Relaxed structures: Co5PdNi2

In Co5PdNi2, every Ni atom was replaced by Mn, Fe, Cu or Pt. Each began in the structure of Co5PdNi2, and the atoms and the lattice relaxed within its symmetry.

Co5PdMn2 (R3m), spin-polarized, relaxed in PBEsol:
{"group": "R3m", "cell": {"a": 2.506, "c": 48.651}, "sites": [["Co", "3a", 0, 0, 0.0012], ["Co", "3a", 0, 0, 0.1232], ["Co", "3a", 0, 0, 0.375], ["Co", "3a", 0, 0, 0.4962], ["Co", "3a", 0, 0, 0.7488], ["Mn", "3a", 0, 0, 0.2544], ["Mn", "3a", 0, 0, 0.6261], ["Pd", "3a", 0, 0, 0.8752]]}

Co5PdFe2 (R3m), spin-polarized, unstable to distortion according to a learned potential, relaxed in PBEsol:
{"group": "R3m", "cell": {"a": 2.525, "c": 49.058}, "sites": [["Co", "3a", 0, 0, 0.0024], ["Co", "3a", 0, 0, 0.1229], ["Co", "3a", 0, 0, 0.3757], ["Co", "3a", 0, 0, 0.4954], ["Co", "3a", 0, 0, 0.749], ["Fe", "3a", 0, 0, 0.2522], ["Fe", "3a", 0, 0, 0.6283], ["Pd", "3a", 0, 0, 0.874]]}

Co5PdCu2 (R3m), spin-polarized, relaxed in PBEsol:
{"group": "R3m", "cell": {"a": 2.525, "c": 49.001}, "sites": [["Co", "3a", 0, 0, 0.2508], ["Co", "3a", 0, 0, 0.5044], ["Co", "3a", 0, 0, 0.6245], ["Co", "3a", 0, 0, 0.8771], ["Co", "3a", 0, 0, 0.9971], ["Cu", "3a", 0, 0, 0.3724], ["Cu", "3a", 0, 0, 0.7475], ["Pd", "3a", 0, 0, 0.1261]]}

Co5PdPt2 (R3m), spin-polarized, relaxed in r2SCAN:
{"group": "R3m", "cell": {"a": 2.636, "c": 51.018}, "sites": [["Co", "3a", 0, 0, 0.0066], ["Co", "3a", 0, 0, 0.1222], ["Co", "3a", 0, 0, 0.3782], ["Co", "3a", 0, 0, 0.4938], ["Co", "3a", 0, 0, 0.7502], ["Pd", "3a", 0, 0, 0.8685], ["Pt", "3a", 0, 0, 0.2492], ["Pt", "3a", 0, 0, 0.6314]]}

Co5PdPt2 (R3m), held on the lattice of Co5PdNi2, spin-polarized, relaxed in r2SCAN:
{"group": "R3m", "cell": {"a": 2.531, "c": 49.162}, "sites": [["Co", "3a", 0, 0, 0.0072], ["Co", "3a", 0, 0, 0.122], ["Co", "3a", 0, 0, 0.3785], ["Co", "3a", 0, 0, 0.4932], ["Co", "3a", 0, 0, 0.7502], ["Pd", "3a", 0, 0, 0.8683], ["Pt", "3a", 0, 0, 0.2491], ["Pt", "3a", 0, 0, 0.6314]]}
